Tetragonal LaCoNiB2 from first principles

LaCoNiB2 was built from YCoNiB2 (I-4m2) by replacing Y by La.

Structure relaxed by r2SCAN in a DFT program. Relaxed separately: the hybrid HSE06.

Computing times, on virtual CPUs of a shared AMD EPYC server
Method | k-points | One run
r2SCAN | 11×11×11 | 67 s on 1 CPU
r2SCAN+rVV10 | 11×11×11 | 39 s on 1 CPU
HSE06 | 9×9×9 | 59 s on 4 CPUs
One run is the wall time to compute the 5-atom cell from scratch, at fixed geometry with those k-points, plus any analysis of its bands, orbitals and charges, which differs between methods.

The properties listed below are for a state with no moment on Co or Ni. The plasma energy is the unscreened one, from the bands' slopes on the Fermi surface, which was sampled on a fine grid of its own, and not on the k-mesh. It is not the plasmon's energy, which is shifted by transitions between bands. Among metals that have been measured, Drude fits to optical data mostly come within 10% of such values for simple and noble metals. They are up to about 40% lower for transition metals and their compounds, and lower still for strongly correlated ones. The mean over directions is a root mean square. The resistivity is only the part that phonons cause in a perfect, ordered crystal, by the Boltzmann equation with harmonic phonons and no thermal expansion. In tests, half of 74 compounds measured 1.1 to 2 times r2SCAN's value, or 1.2 to 2.1 times PBEsol's, in part from their defects. A quarter measured more, carbides often several times as much, and a few about a third less than was computed. The mean over directions is the inverse of the mean conductivity, and is near a polycrystal's value. HSE06 tends to make a metal's bands too wide and its moments too large, so a GGA is often nearer to measurement.

The crystal is tetragonal (I-4m2). Its primitive cell in extended XYZ format, in Å:
5
Lattice="0 -3.5156 0 -3.5156 0 0 1.7578 -1.7578 -5.3384" pbc="T T T"
B -1.758 -1.758 -1.729
B 0 -3.516 -3.609
Co 0 -1.758 -2.669
Ni -1.758 -3.516 -2.669
La 0 0 0

Formation energy (eV/atom): r2SCAN gives −0.438, HSE06 gives −0.311
Volume per atom (Å³): r2SCAN gives 13.20, HSE06 gives 13.04
Resistivity from phonons at 300 K (mean over directions), in μΩ cm: r2SCAN gives 16.5
Drude plasma energy (mean over directions), in eV: r2SCAN gives 3.94

It has no band gap in r2SCAN. It has none in HSE06 either.

At 0 K, r2SCAN finds no imaginary vibration in a supercell of 320 atoms.